Relaxed structures: Nb4AsP3

Biaxial strain was applied to Nb4AsP3 in the (001) plane. Positive strain is tensile. Indices refer to the conventional cell of the ordered crystal (C2). On the tetragonal axes of the simpler crystal in which P and As aren't told apart, (001) is of the type {110}. The atoms and the rest of the lattice relaxed, so that the only stress is the imposed one.

Nb4AsP3 (C2), relaxed in BLYP (SIESTA):
{"group": "C2", "cell": {"a": 4.853, "b": 11.793, "c": 4.853, "beta": 90.35}, "sites": [["As", "2a", 0, 0.0842, 0], ["Nb", "2a", 0, 0.4974, 0], ["Nb", "2b", 0, 0.9972, 0.5], ["Nb", "4c", 0.2441, 0.7522, 0.2558], ["P", "2b", 0, 0.5817, 0.5], ["P", "4c", 0.2482, 0.3328, 0.2483]]}

Nb4AsP3 (C2), +0.8% biaxial strain in the (001) plane, relaxed in r2SCAN (VASP):
{"group": "C2", "cell": {"a": 4.801, "b": 11.61, "c": 4.747, "beta": 90.38}, "sites": [["As", "2a", 0, 0.0841, 0], ["Nb", "2a", 0, 0.4978, 0], ["Nb", "2b", 0, 0.9973, 0.5], ["Nb", "4c", 0.2449, 0.7519, 0.2549], ["P", "2b", 0, 0.5819, 0.5], ["P", "4c", 0.2485, 0.3328, 0.2482]]}

Nb4AsP3 (C2), +0.8% biaxial strain in the (001) plane, relaxed in BLYP (SIESTA):
{"group": "C2", "cell": {"a": 4.892, "b": 11.887, "c": 4.836, "beta": 90.33}, "sites": [["As", "2a", 0, 0.0843, 0], ["Nb", "2a", 0, 0.4974, 0], ["Nb", "2b", 0, 0.9969, 0.5], ["Nb", "4c", 0.2441, 0.7521, 0.2556], ["P", "2b", 0, 0.5818, 0.5], ["P", "4c", 0.2484, 0.333, 0.2482]]}

Nb4AsP3 (C2), +1.6% biaxial strain in the (001) plane, relaxed in r2SCAN (VASP):
{"group": "C2", "cell": {"a": 4.839, "b": 11.702, "c": 4.731, "beta": 90.37}, "sites": [["As", "2a", 0, 0.0842, 0], ["Nb", "2a", 0, 0.4977, 0], ["Nb", "2b", 0, 0.997, 0.5], ["Nb", "4c", 0.2448, 0.7518, 0.2548], ["P", "2b", 0, 0.582, 0.5], ["P", "4c", 0.2486, 0.333, 0.2481]]}

Nb4AsP3 (C2), +1.6% biaxial strain in the (001) plane, relaxed in BLYP (SIESTA):
{"group": "C2", "cell": {"a": 4.931, "b": 11.982, "c": 4.819, "beta": 90.31}, "sites": [["As", "2a", 0, 0.0844, 0], ["Nb", "2a", 0, 0.4973, 0], ["Nb", "2b", 0, 0.9966, 0.5], ["Nb", "4c", 0.2439, 0.752, 0.2556], ["P", "2b", 0, 0.5819, 0.5], ["P", "4c", 0.2485, 0.3331, 0.248]]}

Nb4AsP3 (C2), +2.4% biaxial strain in the (001) plane, relaxed in r2SCAN (VASP):
{"group": "C2", "cell": {"a": 4.878, "b": 11.794, "c": 4.715, "beta": 90.35}, "sites": [["As", "2a", 0, 0.0844, 0], ["Nb", "2a", 0, 0.4976, 0], ["Nb", "2b", 0, 0.9967, 0.5], ["Nb", "4c", 0.2447, 0.7517, 0.2548], ["P", "2b", 0, 0.5822, 0.5], ["P", "4c", 0.2487, 0.3332, 0.248]]}

Nb4AsP3 (C2), +2.4% biaxial strain in the (001) plane, relaxed in PBEsol (VASP):
{"group": "C2", "cell": {"a": 4.851, "b": 11.631, "c": 4.692, "beta": 90.41}, "sites": [["As", "2a", 0, 0.0843, 0], ["Nb", "2a", 0, 0.4979, 0], ["Nb", "2b", 0, 0.997, 0.5], ["Nb", "4c", 0.2444, 0.7519, 0.2551], ["P", "2b", 0, 0.5819, 0.5], ["P", "4c", 0.2484, 0.3328, 0.2477]]}

Nb4AsP3 (C2), +2.4% biaxial strain in the (001) plane, relaxed in BLYP (SIESTA):
{"group": "C2", "cell": {"a": 4.97, "b": 12.076, "c": 4.802, "beta": 90.31}, "sites": [["As", "2a", 0, 0.0846, 0], ["Nb", "2a", 0, 0.4973, 0], ["Nb", "2b", 0, 0.9962, 0.5], ["Nb", "4c", 0.2437, 0.7519, 0.2556], ["P", "2b", 0, 0.582, 0.5], ["P", "4c", 0.2487, 0.3333, 0.2479]]}

Nb4AsP3 (C2), +2.4% biaxial strain in the (001) plane, other dimensions held, relaxed in r2SCAN (VASP):
{"group": "C2", "cell": {"a": 4.878, "b": 11.794, "c": 4.763, "beta": 90.41}, "sites": [["As", "2a", 0, 0.0842, 0], ["Nb", "2a", 0, 0.4977, 0], ["Nb", "2b", 0, 0.997, 0.5], ["Nb", "4c", 0.2447, 0.7518, 0.2549], ["P", "2b", 0, 0.582, 0.5], ["P", "4c", 0.2487, 0.333, 0.2482]]}

Nb4AsP3 (C2), +2.4% biaxial strain in the (001) plane, other dimensions held, relaxed in PBEsol (VASP):
{"group": "C2", "cell": {"a": 4.851, "b": 11.631, "c": 4.737, "beta": 90.46}, "sites": [["As", "2a", 0, 0.0841, 0], ["Nb", "2a", 0, 0.4979, 0], ["Nb", "2b", 0, 0.9972, 0.5], ["Nb", "4c", 0.2444, 0.752, 0.2552], ["P", "2b", 0, 0.5817, 0.5], ["P", "4c", 0.2484, 0.3327, 0.2478]]}

Nb4AsP3 (C2), +2.4% biaxial strain in the (001) plane, other dimensions held, relaxed in BLYP (SIESTA):
{"group": "C2", "cell": {"a": 4.97, "b": 12.076, "c": 4.853, "beta": 90.36}, "sites": [["As", "2a", 0, 0.0844, 0], ["Nb", "2a", 0, 0.4973, 0], ["Nb", "2b", 0, 0.9965, 0.5], ["Nb", "4c", 0.2437, 0.752, 0.2557], ["P", "2b", 0, 0.5819, 0.5], ["P", "4c", 0.2487, 0.3332, 0.2481]]}
